Relaxed structures: MgZnO2

One point defect at a time was put into MgZnO2: O vacancy; O interstitial. The perfect cell has 32 atoms. Its lattice was held, and the atoms relaxed.

A neutral O vacancy in MgZnO2 (P-4m2), 32-atom cell, relaxed in PBE (VASP):
{"group": "Fmm2", "cell": {"a": 13.137, "b": 13.137, "c": 9.1}, "sites": [["Mg", "8c", 0, 0.1237, 0.1259], ["Mg", "8c", 0, 0.1294, 0.6234], ["Mg", "16e", 0.2499, 0.1238, 0.1255], ["O", "4a", 0, 0, 0.2508], ["O", "8b", 0.25, 0.25, 0.247], ["O", "8c", 0, 0.249, 0.2489], ["O", "8d", 0.2445, 0, 0.751], ["O", "16e", 0.1245, 0.1233, 0.0024], ["O", "16e", 0.1246, 0.1248, 0.5035], ["Zn", "8d", 0.1079, 0, 0.865], ["Zn", "8d", 0.1278, 0, 0.3746], ["Zn", "16e", 0.1258, 0.2485, 0.876]]}

A neutral O interstitial in MgZnO2 (P-4m2), 32-atom cell, relaxed in PBE (VASP):
{"group": "Fmm2", "cell": {"a": 13.137, "b": 13.137, "c": 9.1}, "sites": [["Mg", "8c", 0, 0.1261, 0.1255], ["Mg", "8c", 0, 0.1261, 0.6358], ["Mg", "16e", 0.2465, 0.1258, 0.1359], ["O", "4a", 0, 0, 0.754], ["O", "8b", 0.25, 0.25, 0.2559], ["O", "8c", 0, 0.247, 0.2542], ["O", "8d", 0.0582, 0, 0.231], ["O", "8d", 0.2441, 0, 0.7554], ["O", "16e", 0.1258, 0.128, 0.0039], ["O", "16e", 0.1266, 0.1269, 0.5166], ["Zn", "8d", 0.122, 0, 0.8842], ["Zn", "8d", 0.1451, 0, 0.4066], ["Zn", "16e", 0.1251, 0.2478, 0.3807]]}
